Relaxed structures: NaMoCl6

One point defect at a time was put into NaMoCl6: Na vacancy; Na-on-Mo antisite; Cl interstitial. The perfect cell has 32 atoms. Its lattice was held, and the atoms relaxed.

NaMoCl6 (R-3), spin-polarized, relaxed in r2SCAN (VASP):
{"group": "R-3", "cell": {"a": 6.315, "c": 17.463}, "sites": [["Cl", "18f", 0.0193, 0.643, 0.0899], ["Mo", "3b", 0, 0, 0.5], ["Na", "3a", 0, 0, 0]]}

NaMoCl6 (R-3), spin-polarized, relaxed in PBEsol (VASP):
{"group": "R-3", "cell": {"a": 6.287, "c": 17.252}, "sites": [["Cl", "18f", 0.0153, 0.3814, 0.0898], ["Mo", "3b", 0, 0, 0.5], ["Na", "3a", 0, 0, 0]]}

A neutral Na vacancy in NaMoCl6 (R-3), 32-atom cell, spin-polarized, relaxed in r2SCAN (VASP):
{"group": "R-3", "cell": {"a": 12.63, "c": 17.463}, "sites": [["Cl", "18f", 0.0071, 0.3236, 0.9079], ["Cl", "18f", 0.014, 0.8564, 0.5763], ["Cl", "18f", 0.0184, 0.8295, 0.9096], ["Cl", "18f", 0.0217, 0.1774, 0.7545], ["Mo", "3b", 0, 0, 0.5], ["Mo", "9d", 0, 0.5, 0.5], ["Na", "9e", 0, 0.5, 0]]}

A neutral Na vacancy in NaMoCl6 (R-3), 32-atom cell, spin-polarized, relaxed in PBEsol (VASP):
{"group": "R-3", "cell": {"a": 12.574, "c": 17.252}, "sites": [["Cl", "18f", 0.0058, 0.3191, 0.9081], ["Cl", "18f", 0.0156, 0.8242, 0.9104], ["Cl", "18f", 0.0175, 0.858, 0.5767], ["Cl", "18f", 0.0247, 0.1752, 0.755], ["Mo", "3b", 0, 0, 0.5], ["Mo", "9d", 0, 0.5, 0.5], ["Na", "9e", 0, 0.5, 0]]}

A neutral Na-on-Mo antisite in NaMoCl6 (R-3), 32-atom cell, spin-polarized, relaxed in r2SCAN (VASP):
{"group": "R-3", "cell": {"a": 12.63, "c": 17.463}, "sites": [["Cl", "18f", 0.0001, 0.682, 0.1037], ["Cl", "18f", 0.0178, 0.826, 0.9148], ["Cl", "18f", 0.0195, 0.8319, 0.5907], ["Cl", "18f", 0.0384, 0.1781, 0.7524], ["Mo", "9d", 0, 0.5, 0.5], ["Na", "3a", 0, 0, 0], ["Na", "3b", 0, 0, 0.5], ["Na", "9e", 0, 0.5, 0]]}

A neutral Na-on-Mo antisite in NaMoCl6 (R-3), 32-atom cell, spin-polarized, relaxed in PBEsol (VASP):
{"group": "R-3", "cell": {"a": 12.574, "c": 17.252}, "sites": [["Cl", "18f", 0.0065, 0.6892, 0.1078], ["Cl", "18f", 0.018, 0.823, 0.9166], ["Cl", "18f", 0.0218, 0.8293, 0.5898], ["Cl", "18f", 0.0477, 0.1776, 0.7494], ["Mo", "9d", 0, 0.5, 0.5], ["Na", "3a", 0, 0, 0], ["Na", "3b", 0, 0, 0.5], ["Na", "9e", 0, 0.5, 0]]}

A neutral Cl interstitial in NaMoCl6 (R-3), 32-atom cell, spin-polarized, relaxed in r2SCAN (VASP):
{"group": "R3", "cell": {"a": 12.63, "c": 17.463}, "sites": [["Cl", "3a", 0, 0, 0.9766], ["Cl", "9b", 0.0004, 0.2065, 0.0914], ["Cl", "9b", 0.0014, 0.8015, 0.8945], ["Cl", "9b", 0.0041, 0.3003, 0.9103], ["Cl", "9b", 0.0087, 0.1628, 0.7495], ["Cl", "9b", 0.0097, 0.8539, 0.5671], ["Cl", "9b", 0.0379, 0.6906, 0.7358], ["Cl", "9b", 0.1556, 0.0099, 0.4136], ["Cl", "9b", 0.1775, 0.1515, 0.2324], ["Mo", "3a", 0, 0, 0.49], ["Mo", "9b", 0.0148, 0.5035, 0.4907], ["Na", "3a", 0, 0, 0.1311], ["Na", "9b", 0.0055, 0.5023, 0.9852]]}

A neutral Cl interstitial in NaMoCl6 (R-3), 32-atom cell, spin-polarized, relaxed in PBEsol (VASP):
{"group": "R3", "cell": {"a": 12.574, "c": 17.252}, "sites": [["Cl", "3a", 0, 0, 0.9691], ["Cl", "9b", 0.0021, 0.2103, 0.0897], ["Cl", "9b", 0.0052, 0.2972, 0.9107], ["Cl", "9b", 0.0108, 0.1608, 0.7506], ["Cl", "9b", 0.0139, 0.8561, 0.5705], ["Cl", "9b", 0.0422, 0.6899, 0.7345], ["Cl", "9b", 0.1332, 0.6689, 0.5595], ["Cl", "9b", 0.1579, 0.0151, 0.4158], ["Cl", "9b", 0.1764, 0.1479, 0.2321], ["Mo", "3a", 0, 0, 0.4931], ["Mo", "9b", 0.0137, 0.5036, 0.4906], ["Na", "3a", 0, 0, 0.1242], ["Na", "9b", 0.0075, 0.5022, 0.9869]]}
